Relaxed structures: Bi2O2Se

In Bi2O2Se, every Se atom was replaced by S or Te. Each began in the structure of Bi2O2Se, and the atoms and the lattice relaxed within its symmetry.

Bi2O2S (I4/mmm), relaxed in PBEsol (VASP):
{"group": "I4/mmm", "cell": {"a": 3.819, "c": 11.912}, "sites": [["Bi", "4e", 0, 0, 0.3579], ["O", "4d", 0, 0.5, 0.25], ["S", "2a", 0, 0, 0]]}

Bi2O2S (I4/mmm), held on the lattice of Bi2O2Se, relaxed in PBEsol (VASP):
{"group": "I4/mmm", "cell": {"a": 3.874, "c": 12.149}, "sites": [["Bi", "4e", 0, 0, 0.3555], ["O", "4d", 0, 0.5, 0.25], ["S", "2a", 0, 0, 0]]}
